Orthorhombic CsKCdPb from first principles

The starting structure is a calculated one, made by putting other elements into a structure from the Materials Project or the Crystallography Open Database and relaxing it with the learned potential PET-OMat.

Structure relaxed by r2SCAN in our DFT code. Relaxed separately: PBEsol (our DFT code), the machine-learned potential MACE-MPA-0+D3(BJ) and the hybrid HSE06 (our DFT code).

Computing times, on virtual CPUs of a shared AMD EPYC server
Method | k-points | One run
r2SCAN (our DFT code) | 4×4×4 | 97 s on 1 CPU
r2SCAN (VASP) | 4×4×4 | not given
PBEsol (our DFT code) | 4×4×4 | 58 s on 1 CPU
r2SCAN+rVV10 (our DFT code) | 4×4×4 | 67 s on 2 CPUs
DD-r2SCANH (VASP) | 2×2×2 | not given
HSE06 (our DFT code) | 2×2×2 | 61 s on 1 CPU
HSE06 (VASP) | 2×2×2 | not given
MACE-MPA-0+D3(BJ) | n/a | under 1 s on 1 CPU
One run is the wall time to compute the 8-atom cell from scratch, at fixed geometry with those k-points, plus any analysis of its bands, orbitals and charges, which differs between methods. One run of DD-r2SCANH (VASP) leaves out the run for its permittivity. Semilocal runs correct the energies, forces and stresses of HSE06 (our DFT code) and HSE06 (VASP) for a coarse k-mesh, and a single run's time leaves them out.

data_CsKCdPb
_symmetry_space_group_name_H-M 'Ama2'
_symmetry_Int_Tables_number 40
_cell_length_a 6.846
_cell_length_b 8.822
_cell_length_c 11.601
_cell_angle_alpha 90
_cell_angle_beta 90
_cell_angle_gamma 90
loop_
_atom_site_label
_atom_site_fract_x
_atom_site_fract_y
_atom_site_fract_z
K1 0.25 0.355 0.158
Cd1 0 0 0.3182
Cs1 0.25 0.3499 0.4977
Pb1 0.25 0.2425 0.8357

Property | Method and value
Formation energy (eV/atom) | r2SCAN gives −0.271, PBEsol gives −0.160, MACE-MPA-0+D3(BJ) gives −0.111, HSE06 gives −0.200
Bulk modulus (GPa) | PBEsol gives 12, MACE-MPA-0+D3(BJ) gives 12
Shear modulus (GPa) | PBEsol gives 6, MACE-MPA-0+D3(BJ) gives 5

At 0 K, PBEsol finds no imaginary vibration at the zone centre.